Relaxed structures: C6H8Al2O4

Hydrostatic pressure was applied to C6H8Al2O4. The atoms and the lattice relaxed at each pressure.

C6H8Al2O4 (P-1), at 1.5 GPa, relaxed in rVV10 (our DFT code):
{"group": "P-1", "cell": {"a": 4.948, "b": 4.96, "c": 7.799, "alpha": 93.56, "beta": 102.7, "gamma": 98.97}, "sites": [["Al", "2i", 0.4907, 0.6187, 0.6619], ["C", "2i", 0.0687, 0.6527, 0.1627], ["C", "2i", 0.1543, 0.2961, 0.9688], ["C", "2i", 0.2283, 0.4481, 0.1356], ["H", "2i", 0.0598, 0.7805, 0.6253], ["H", "2i", 0.1181, 0.7765, 0.2906], ["H", "2i", 0.2682, 0.1339, 0.9399], ["H", "2i", 0.3015, 0.1198, 0.5745], ["O", "2i", 0.2617, 0.8553, 0.6604], ["O", "2i", 0.323, 0.3023, 0.5175]]}

C6H8Al2O4 (P-1), at 3 GPa, relaxed in rVV10 (our DFT code):
{"group": "P-1", "cell": {"a": 4.892, "b": 4.944, "c": 7.489, "alpha": 92.69, "beta": 100.47, "gamma": 99.56}, "sites": [["Al", "2i", 0.4793, 0.6111, 0.6667], ["C", "2i", 0.0826, 0.664, 0.1619], ["C", "2i", 0.1497, 0.2924, 0.9654], ["C", "2i", 0.2375, 0.4556, 0.1311], ["H", "2i", 0.0487, 0.7748, 0.6274], ["H", "2i", 0.1427, 0.7961, 0.2893], ["H", "2i", 0.2593, 0.1263, 0.9347], ["H", "2i", 0.2966, 0.1128, 0.5776], ["O", "2i", 0.2512, 0.8487, 0.6657], ["O", "2i", 0.3205, 0.2986, 0.5185]]}

C6H8Al2O4 (P-1), at 3 GPa, relaxed in HSE06+D3(BJ) (VASP):
{"group": "P-1", "cell": {"a": 4.853, "b": 4.897, "c": 7.319, "alpha": 91.5, "beta": 99.63, "gamma": 98.92}, "sites": [["Al", "2i", 0.475, 0.6075, 0.666], ["C", "2i", 0.0818, 0.665, 0.1601], ["C", "2i", 0.1527, 0.293, 0.9661], ["C", "2i", 0.2397, 0.4573, 0.1301], ["H", "2i", 0.0454, 0.7743, 0.6296], ["H", "2i", 0.1415, 0.798, 0.2862], ["H", "2i", 0.2643, 0.1267, 0.9363], ["H", "2i", 0.2955, 0.1104, 0.5807], ["O", "2i", 0.2456, 0.8457, 0.6628], ["O", "2i", 0.3253, 0.2988, 0.5219]]}

C6H8Al2O4 (P-1), at 4.5 GPa, relaxed in rVV10 (our DFT code):
{"group": "P-1", "cell": {"a": 4.857, "b": 4.922, "c": 7.282, "alpha": 92.26, "beta": 99.17, "gamma": 100.11}, "sites": [["Al", "2i", 0.4713, 0.6055, 0.6704], ["C", "2i", 0.0913, 0.6716, 0.1612], ["C", "2i", 0.1471, 0.2905, 0.9631], ["C", "2i", 0.2433, 0.4611, 0.1278], ["H", "2i", 0.0411, 0.771, 0.6283], ["H", "2i", 0.158, 0.809, 0.2883], ["H", "2i", 0.2544, 0.1222, 0.9314], ["H", "2i", 0.2934, 0.1066, 0.579], ["O", "2i", 0.2444, 0.8442, 0.669], ["O", "2i", 0.3182, 0.295, 0.5179]]}

C6H8Al2O4 (P-1), at 4.5 GPa, relaxed in HSE06+D3(BJ) (VASP):
{"group": "P-1", "cell": {"a": 4.83, "b": 4.875, "c": 7.106, "alpha": 91.1, "beta": 98.37, "gamma": 99.56}, "sites": [["Al", "2i", 0.4664, 0.6009, 0.67], ["C", "2i", 0.0905, 0.6725, 0.1598], ["C", "2i", 0.1498, 0.2916, 0.9632], ["C", "2i", 0.2454, 0.4633, 0.1265], ["H", "2i", 0.0383, 0.77, 0.6379], ["H", "2i", 0.1566, 0.8105, 0.2859], ["H", "2i", 0.2592, 0.1235, 0.9323], ["H", "2i", 0.2914, 0.1032, 0.5812], ["O", "2i", 0.2399, 0.8408, 0.6673], ["O", "2i", 0.3241, 0.2944, 0.5208]]}

C6H8Al2O4 (P-1), at 6 GPa, relaxed in rVV10 (our DFT code):
{"group": "P-1", "cell": {"a": 4.833, "b": 4.9, "c": 7.121, "alpha": 92.01, "beta": 98.27, "gamma": 100.67}, "sites": [["Al", "2i", 0.4648, 0.6006, 0.6735], ["C", "2i", 0.0979, 0.6778, 0.1609], ["C", "2i", 0.1452, 0.2894, 0.9611], ["C", "2i", 0.2476, 0.466, 0.1252], ["H", "2i", 0.0356, 0.768, 0.629], ["H", "2i", 0.1694, 0.8195, 0.2878], ["H", "2i", 0.2511, 0.1197, 0.9288], ["H", "2i", 0.2912, 0.1011, 0.5794], ["O", "2i", 0.2397, 0.8404, 0.6715], ["O", "2i", 0.3161, 0.2916, 0.5167]]}

C6H8Al2O4 (P-1), at 6 GPa, relaxed in HSE06+D3(BJ) (VASP):
{"group": "P-1", "cell": {"a": 4.797, "b": 4.849, "c": 6.98, "alpha": 91.12, "beta": 97.67, "gamma": 100.07}, "sites": [["Al", "2i", 0.4605, 0.5975, 0.6726], ["C", "2i", 0.0963, 0.6781, 0.1598], ["C", "2i", 0.148, 0.2899, 0.9615], ["C", "2i", 0.2492, 0.467, 0.1244], ["H", "2i", 0.0315, 0.7675, 0.6342], ["H", "2i", 0.1669, 0.8199, 0.2858], ["H", "2i", 0.256, 0.12, 0.9298], ["H", "2i", 0.289, 0.0978, 0.5812], ["O", "2i", 0.2345, 0.8383, 0.6685], ["O", "2i", 0.3212, 0.2912, 0.519]]}
